Relaxed structures: RbKCl2

In RbKCl2, one K atom in 8 was replaced by Cu, Sr or Ba. All runs used one cell of 32 atoms, in which the atoms and the lattice relaxed.

RbKCl2 (P4/mmm), relaxed in LDA (VASP):
{"group": "P4/mmm", "cell": {"a": 4.42, "c": 6.25}, "sites": [["Cl", "1b", 0, 0, 0.5], ["Cl", "1c", 0.5, 0.5, 0], ["K", "1d", 0.5, 0.5, 0.5], ["Rb", "1a", 0, 0, 0]]}

Cu substituting for K in RbKCl2 (P4/mmm), 1 in 8, relaxed in LDA (VASP):
{"group": "I4/mmm", "cell": {"a": 12.469, "c": 12.428}, "sites": [["Cl", "4d", 0, 0.5, 0.25], ["Cl", "4e", 0, 0, 0.1712], ["Cl", "8f", 0.25, 0.25, 0.25], ["Cl", "8i", 0, 0.2614, 0], ["Cl", "8j", 0, 0.241, 0.5], ["Cu", "2a", 0, 0, 0], ["K", "2b", 0, 0, 0.5], ["K", "4c", 0, 0.5, 0], ["K", "8h", 0.2452, 0.2452, 0], ["Rb", "16n", 0, 0.2484, 0.2462]]}

Sr substituting for K in RbKCl2 (P4/mmm), 1 in 8, spin-polarized, relaxed in LDA (VASP):
{"group": "I4/mmm", "cell": {"a": 12.593, "c": 12.609}, "sites": [["Cl", "4d", 0, 0.5, 0.25], ["Cl", "4e", 0, 0, 0.2284], ["Cl", "8f", 0.25, 0.25, 0.25], ["Cl", "8i", 0, 0.2304, 0], ["Cl", "8j", 0, 0.2505, 0.5], ["K", "2b", 0, 0, 0.5], ["K", "4c", 0, 0.5, 0], ["K", "8h", 0.2484, 0.2484, 0.5], ["Rb", "16n", 0, 0.2512, 0.2512], ["Sr", "2a", 0, 0, 0]]}

Ba substituting for K in RbKCl2 (P4/mmm), 1 in 8, relaxed in LDA (VASP):
{"group": "I4/mmm", "cell": {"a": 12.522, "c": 12.521}, "sites": [["Ba", "2a", 0, 0, 0], ["Cl", "4d", 0, 0.5, 0.25], ["Cl", "4e", 0, 0, 0.2468], ["Cl", "8f", 0.25, 0.25, 0.25], ["Cl", "8i", 0, 0.2473, 0], ["Cl", "8j", 0, 0.2496, 0.5], ["K", "2b", 0, 0, 0.5], ["K", "4c", 0, 0.5, 0], ["K", "8h", 0.2477, 0.2477, 0.5], ["Rb", "16n", 0, 0.2516, 0.2515]]}
